Relaxed structures: CoRuP2

In CoRuP2, every P atom was replaced by As or Sb. Each began in the structure of CoRuP2, and the atoms and the lattice relaxed within its symmetry.

CoRuAs2 (P21/m), relaxed in PBEsol (VASP):
{"group": "P2_1/m", "cell": {"a": 5.339, "b": 3.508, "c": 6.005, "beta": 90.08}, "sites": [["As", "2e", 0.189, 0.25, 0.4084], ["As", "2e", 0.292, 0.75, 0.9201], ["Co", "2e", 0.0022, 0.25, 0.7952], ["Ru", "2e", 0.4983, 0.25, 0.7005]]}

CoRuSb2 (P21/m), relaxed in PBEsol (VASP):
{"group": "P2_1/m", "cell": {"a": 5.589, "b": 3.822, "c": 6.425, "beta": 90.36}, "sites": [["Co", "2e", 0.0078, 0.75, 0.2169], ["Ru", "2e", 0.4992, 0.25, 0.7034], ["Sb", "2e", 0.1965, 0.75, 0.5955], ["Sb", "2e", 0.2859, 0.25, 0.0821]]}

CoRuAs2 (P21/m), held on the lattice of CoRuP2, relaxed in r2SCAN (VASP):
{"group": "P2_1/m", "cell": {"a": 5.193, "b": 3.331, "c": 5.797, "beta": 90.09}, "sites": [["As", "2e", 0.1809, 0.75, 0.588], ["As", "2e", 0.2944, 0.25, 0.0769], ["Co", "2e", 0.0064, 0.75, 0.2004], ["Ru", "2e", 0.4983, 0.25, 0.6996]]}

CoRuAs2 (P21/m), held on the lattice of CoRuP2, relaxed in PBEsol (VASP):
{"group": "P2_1/m", "cell": {"a": 5.161, "b": 3.307, "c": 5.768, "beta": 90.12}, "sites": [["As", "2e", 0.1792, 0.25, 0.4111], ["As", "2e", 0.2953, 0.75, 0.923], ["Co", "2e", 0.0086, 0.25, 0.8021], ["Ru", "2e", 0.4963, 0.75, 0.3021]]}
